Relaxed structures: YSc2Pt9

In YSc2Pt9, one Sc atom in 4 was replaced by Mn, Ta or W. All runs used one cell of 24 atoms, in which the atoms and the lattice relaxed.

YSc2Pt9 (P4/mmm), relaxed in r2SCAN:
{"group": "P4/mmm", "cell": {"a": 4.022, "c": 12.039}, "sites": [["Pt", "1c", 0.5, 0.5, 0], ["Pt", "2e", 0, 0.5, 0.5], ["Pt", "2h", 0.5, 0.5, 0.3373], ["Pt", "4i", 0, 0.5, 0.175], ["Sc", "2g", 0, 0, 0.3364], ["Y", "1a", 0, 0, 0]]}

YSc2Pt9 (P4/mmm), relaxed in PBEsol:
{"group": "P4/mmm", "cell": {"a": 3.992, "c": 11.955}, "sites": [["Pt", "1c", 0.5, 0.5, 0], ["Pt", "2e", 0, 0.5, 0.5], ["Pt", "2h", 0.5, 0.5, 0.3371], ["Pt", "4i", 0, 0.5, 0.1744], ["Sc", "2g", 0, 0, 0.3362], ["Y", "1a", 0, 0, 0]]}

YSc2Pt9 (P4/mmm), relaxed in r2SCAN+rVV10:
{"group": "P4/mmm", "cell": {"a": 4.006, "c": 11.991}, "sites": [["Pt", "1c", 0.5, 0.5, 0], ["Pt", "2e", 0, 0.5, 0.5], ["Pt", "2h", 0.5, 0.5, 0.3372], ["Pt", "4i", 0, 0.5, 0.1748], ["Sc", "2g", 0, 0, 0.3363], ["Y", "1a", 0, 0, 0]]}

Mn substituting for Sc in YSc2Pt9 (P4/mmm), 1 in 4, spin-polarized, relaxed in r2SCAN:
{"group": "I4mm", "cell": {"a": 5.677, "c": 24.002}, "sites": [["Mn", "2a", 0, 0, 0.1684], ["Pt", "4b", 0, 0.5, 0.0003], ["Pt", "4b", 0, 0.5, 0.1687], ["Pt", "4b", 0, 0.5, 0.331], ["Pt", "8c", 0.2488, 0.2488, 0.0883], ["Pt", "8c", 0.249, 0.249, 0.2492], ["Pt", "8c", 0.2499, 0.2499, 0.9125], ["Sc", "2a", 0, 0, 0.3317], ["Sc", "2a", 0, 0, 0.6681], ["Sc", "2a", 0, 0, 0.8306], ["Y", "2a", 0, 0, 0.0001], ["Y", "2a", 0, 0, 0.5009]]}

Mn substituting for Sc in YSc2Pt9 (P4/mmm), 1 in 4, spin-polarized, relaxed in PBEsol:
{"group": "I4mm", "cell": {"a": 5.631, "c": 23.836}, "sites": [["Mn", "2a", 0, 0, 0.1683], ["Pt", "4b", 0, 0.5, 0.0004], ["Pt", "4b", 0, 0.5, 0.1685], ["Pt", "4b", 0, 0.5, 0.331], ["Pt", "8c", 0.2481, 0.2481, 0.0883], ["Pt", "8c", 0.2483, 0.2483, 0.249], ["Pt", "8c", 0.25, 0.25, 0.9128], ["Sc", "2a", 0, 0, 0.3319], ["Sc", "2a", 0, 0, 0.668], ["Sc", "2a", 0, 0, 0.8307], ["Y", "2a", 0, 0, 0.0001], ["Y", "2a", 0, 0, 0.5009]]}

Mn substituting for Sc in YSc2Pt9 (P4/mmm), 1 in 4, spin-polarized, relaxed in r2SCAN+rVV10:
{"group": "I4mm", "cell": {"a": 5.654, "c": 23.903}, "sites": [["Mn", "2a", 0, 0, 0.1684], ["Pt", "4b", 0, 0.5, 0.0003], ["Pt", "4b", 0, 0.5, 0.1686], ["Pt", "4b", 0, 0.5, 0.331], ["Pt", "8c", 0.2487, 0.2487, 0.0883], ["Pt", "8c", 0.2489, 0.2489, 0.2492], ["Pt", "8c", 0.2499, 0.2499, 0.9126], ["Sc", "2a", 0, 0, 0.3317], ["Sc", "2a", 0, 0, 0.6681], ["Sc", "2a", 0, 0, 0.8307], ["Y", "2a", 0, 0, 0.0002], ["Y", "2a", 0, 0, 0.5009]]}

Ta substituting for Sc in YSc2Pt9 (P4/mmm), 1 in 4, relaxed in r2SCAN:
{"group": "I4mm", "cell": {"a": 5.682, "c": 24.058}, "sites": [["Pt", "4b", 0, 0.5, 0.0008], ["Pt", "4b", 0, 0.5, 0.1685], ["Pt", "4b", 0, 0.5, 0.3308], ["Pt", "8c", 0.2473, 0.2473, 0.2487], ["Pt", "8c", 0.2479, 0.2479, 0.0886], ["Pt", "8c", 0.25, 0.25, 0.9126], ["Sc", "2a", 0, 0, 0.3325], ["Sc", "2a", 0, 0, 0.6683], ["Sc", "2a", 0, 0, 0.8329], ["Ta", "2a", 0, 0, 0.168], ["Y", "2a", 0, 0, 0.4992], ["Y", "2a", 0, 0, 0.9995]]}

Ta substituting for Sc in YSc2Pt9 (P4/mmm), 1 in 4, relaxed in PBEsol:
{"group": "I4mm", "cell": {"a": 5.643, "c": 23.905}, "sites": [["Pt", "4b", 0, 0.5, 0.0006], ["Pt", "4b", 0, 0.5, 0.1684], ["Pt", "4b", 0, 0.5, 0.331], ["Pt", "8c", 0.2477, 0.2477, 0.2489], ["Pt", "8c", 0.2482, 0.2482, 0.0881], ["Pt", "8c", 0.25, 0.25, 0.9128], ["Sc", "2a", 0, 0, 0.3327], ["Sc", "2a", 0, 0, 0.6681], ["Sc", "2a", 0, 0, 0.8331], ["Ta", "2a", 0, 0, 0.1679], ["Y", "2a", 0, 0, 0.4991], ["Y", "2a", 0, 0, 0.9995]]}

Ta substituting for Sc in YSc2Pt9 (P4/mmm), 1 in 4, relaxed in r2SCAN+rVV10:
{"group": "I4mm", "cell": {"a": 5.66, "c": 23.969}, "sites": [["Pt", "4b", 0, 0.5, 0.0007], ["Pt", "4b", 0, 0.5, 0.1685], ["Pt", "4b", 0, 0.5, 0.3309], ["Pt", "8c", 0.2475, 0.2475, 0.2488], ["Pt", "8c", 0.2481, 0.2481, 0.0884], ["Pt", "8c", 0.25, 0.25, 0.9127], ["Sc", "2a", 0, 0, 0.3325], ["Sc", "2a", 0, 0, 0.6683], ["Sc", "2a", 0, 0, 0.8329], ["Ta", "2a", 0, 0, 0.168], ["Y", "2a", 0, 0, 0.4992], ["Y", "2a", 0, 0, 0.9996]]}

W substituting for Sc in YSc2Pt9 (P4/mmm), 1 in 4, relaxed in r2SCAN:
{"group": "I4mm", "cell": {"a": 5.676, "c": 24.044}, "sites": [["Pt", "4b", 0, 0.5, 0.0012], ["Pt", "4b", 0, 0.5, 0.1686], ["Pt", "4b", 0, 0.5, 0.3304], ["Pt", "8c", 0.2458, 0.2458, 0.2479], ["Pt", "8c", 0.2466, 0.2466, 0.0893], ["Pt", "8c", 0.2498, 0.2498, 0.9126], ["Sc", "2a", 0, 0, 0.3328], ["Sc", "2a", 0, 0, 0.6683], ["Sc", "2a", 0, 0, 0.8332], ["W", "2a", 0, 0, 0.1679], ["Y", "2a", 0, 0, 0.4989], ["Y", "2a", 0, 0, 0.9994]]}

W substituting for Sc in YSc2Pt9 (P4/mmm), 1 in 4, relaxed in PBEsol:
{"group": "I4mm", "cell": {"a": 5.638, "c": 23.888}, "sites": [["Pt", "4b", 0, 0.5, 0.0011], ["Pt", "4b", 0, 0.5, 0.1685], ["Pt", "4b", 0, 0.5, 0.3306], ["Pt", "8c", 0.2461, 0.2461, 0.2481], ["Pt", "8c", 0.2468, 0.2468, 0.0888], ["Pt", "8c", 0.2499, 0.2499, 0.9128], ["Sc", "2a", 0, 0, 0.3329], ["Sc", "2a", 0, 0, 0.6682], ["Sc", "2a", 0, 0, 0.8333], ["W", "2a", 0, 0, 0.1679], ["Y", "2a", 0, 0, 0.4989], ["Y", "2a", 0, 0, 0.9994]]}

W substituting for Sc in YSc2Pt9 (P4/mmm), 1 in 4, relaxed in r2SCAN+rVV10:
{"group": "I4mm", "cell": {"a": 5.654, "c": 23.95}, "sites": [["Pt", "4b", 0, 0.5, 0.0011], ["Pt", "4b", 0, 0.5, 0.1686], ["Pt", "4b", 0, 0.5, 0.3305], ["Pt", "8c", 0.246, 0.246, 0.248], ["Pt", "8c", 0.2468, 0.2468, 0.0891], ["Pt", "8c", 0.2498, 0.2498, 0.9127], ["Sc", "2a", 0, 0, 0.3328], ["Sc", "2a", 0, 0, 0.6683], ["Sc", "2a", 0, 0, 0.8332], ["W", "2a", 0, 0, 0.1679], ["Y", "2a", 0, 0, 0.4989], ["Y", "2a", 0, 0, 0.9994]]}
